Orthorhombic SrLa5In6 from first principles

The starting structure is a calculated one from the Alexandria database (agm006115238).

r2SCAN: meta-GGA DFT (our DFT code), gave the structure
HSE06: hybrid DFT (our DFT code), at the r2SCAN geometry
PBEsol: plane-wave DFT (our DFT code), relaxed for itself
MACE-MPA-0: machine-learned potential, relaxed for itself

Computing times, on virtual CPUs of a shared AMD EPYC server
Method | k-points | One run
r2SCAN (our DFT code) | 6×6×6 | 99 s on 2 CPUs
r2SCAN (VASP) | 6×6×6 | not given
PBEsol (our DFT code) | 6×6×6 | 92 s on 1 CPU
r2SCAN+SOC (our DFT code) | 6×6×6 | 84 s on 6 CPUs
HSE06 (our DFT code) | 6×6×6 | 48 s on 16 CPUs
MACE-MPA-0 | n/a | under 1 s on 1 CPU
One run is the wall time to compute the 12-atom cell from scratch, at fixed geometry with those k-points, plus any analysis of its bands, orbitals and charges, which differs between methods.

HSE06 tends to make a metal's bands too wide and its moments too large, so a GGA is often nearer to measurement. The density of states is a broadened average over interpolated bands, and can be 20% or more from the value at the Fermi level itself.

The crystal is orthorhombic (Immm). Its primitive cell in fractional coordinates:
a, b, c = 5.603, 7.943, 9.746 Å; α, β, γ = 114.05°, 106.71°, 90°
Sr 0 0 0
In 0.5 0.7405 0
In 0.5 0.2595 0
In 0.8324 0.0871 0.6649
In 0.1676 0.9129 0.3351
In 0.8324 0.5778 0.6649
In 0.1676 0.4222 0.3351
La 0 0.5 0
La 0.6705 0.6705 0.341
La 0.3295 0.3295 0.659
La 0.3399 0.8399 0.6798
La 0.6601 0.1601 0.3202

Formation energy (eV/atom): r2SCAN gives −0.620, PBEsol gives −0.507, MACE-MPA-0 gives −0.504
Volume per atom (Å³): r2SCAN gives 31.33, PBEsol gives 29.88, MACE-MPA-0 gives 31.31
Density of states within 0.4 eV of E_F (states/eV per atom): r2SCAN gives 0.64, HSE06 gives 0.50, PBEsol gives 0.76
Highest phonon at Γ (cm⁻¹): PBEsol gives 143, MACE-MPA-0 gives 125

It has no band gap in r2SCAN, and the states at the Fermi level are mainly La d and In p. It has none in HSE06 either.

At 0 K, PBEsol finds a vibration that is very soft or unstable.